Relaxed structures: Sr2SnO4

In Sr2SnO4, one Sr atom in 8 was replaced by Mg, Gd or Ir. All runs used one cell of 28 atoms, in which the atoms and the lattice relaxed.

Mg substituting for Sr in Sr2SnO4 (P42/ncm), 1 in 8, relaxed in PBEsol:
28
Lattice="5.7394 -0.0364 -0.0216 -0.0364 5.7394 -0.0216 -0.0459 -0.0459 12.275" pbc="T T T"
O 4.302 1.405 0.027
Sn 2.847 2.847 0.024
O 1.405 4.302 0.027
Sn 0.012 0.012 0.074
O 1.428 1.428 0.457
Sr 5.627 2.931 1.832
Sr 2.931 5.627 1.832
O 3.112 3.112 2.018
O 5.474 5.474 2.129
O 2.284 0.143 4.101
Mg 0.234 0.234 4.144
O 0.143 2.284 4.101
Sr 2.73 2.73 4.293
O 4.634 4.634 5.446
Sn 5.691 2.82 6.034
Sn 2.82 5.691 6.034
O 4.007 1.657 6.114
O 1.657 4.007 6.114
O 1.261 1.261 6.499
Sr 2.821 2.821 7.947
Sr 5.582 5.582 7.873
O 5.438 3.097 8.069
O 3.097 5.438 8.069
O 0.206 0.206 10.301
O 2.552 2.552 10.293
Sr 2.759 -0.006 10.461
Sr -0.006 2.759 10.461
O 4.24 4.24 11.923

Gd substituting for Sr in Sr2SnO4 (P42/ncm), 1 in 8, spin-polarized, relaxed in PBEsol:
28
Lattice="5.8387 -0.0037 -0.0164 -0.0037 5.8387 -0.0164 -0.0351 -0.0351 12.2972" pbc="T T T"
Sn 0.016 0.016 0.028
O 4.385 1.454 0.031
Sn 2.918 2.918 0.011
O 1.454 4.385 0.031
O 1.463 1.463 0.426
Sr 5.728 3.023 1.768
Sr 3.023 5.728 1.768
O 3.217 3.217 2.037
O 5.588 5.588 2.177
O 2.418 0.248 4.073
O 0.248 2.418 4.073
Gd 0.19 0.19 4.33
Sr 2.806 2.806 4.305
O 4.542 4.542 5.554
O 4.255 1.537 6.038
O 1.537 4.255 6.038
Sn 5.805 2.913 6.112
Sn 2.913 5.805 6.112
O 1.327 1.327 6.489
Sr 5.704 5.704 7.948
Sr 2.959 2.959 7.956
O 5.503 3.199 8.147
O 3.199 5.503 8.147
O 0.26 0.26 10.281
O 2.602 2.602 10.265
Sr 2.795 0.059 10.506
Sr 0.059 2.795 10.506
O 4.354 4.354 11.95

Ir substituting for Sr in Sr2SnO4 (P42/ncm), 1 in 8, spin-polarized, relaxed in PBEsol:
28
Lattice="5.7916 0.0446 -0.0548 0.0446 5.7916 -0.0548 -0.1175 -0.1175 12.4456" pbc="T T T"
O 4.388 1.491 0.042
Sn 2.942 2.942 -0.021
O 1.491 4.388 0.042
O 1.471 1.471 0.296
Sr 5.783 3.057 1.736
Sr 3.057 5.783 1.736
O 3.201 3.201 1.997
O 5.503 5.503 1.976
Ir 0.56 0.56 3.482
O 2.352 0.33 4.211
O 0.33 2.352 4.211
Sr 2.833 2.833 4.404
O 4.259 4.259 5.83
O 4.089 1.475 6.235
Sn 5.702 2.776 6.212
O 1.475 4.089 6.235
Sn 2.776 5.702 6.212
O 1.307 1.307 6.783
Sr 5.595 5.595 7.833
Sr 2.893 2.893 8.014
O 5.45 3.097 8.23
O 3.097 5.45 8.23
O 0.133 0.133 10.368
O 2.576 2.576 10.421
Sr 2.709 0.007 10.565
Sr 0.007 2.709 10.565
O 4.288 4.288 12.043
Sn -0.089 -0.089 12.366
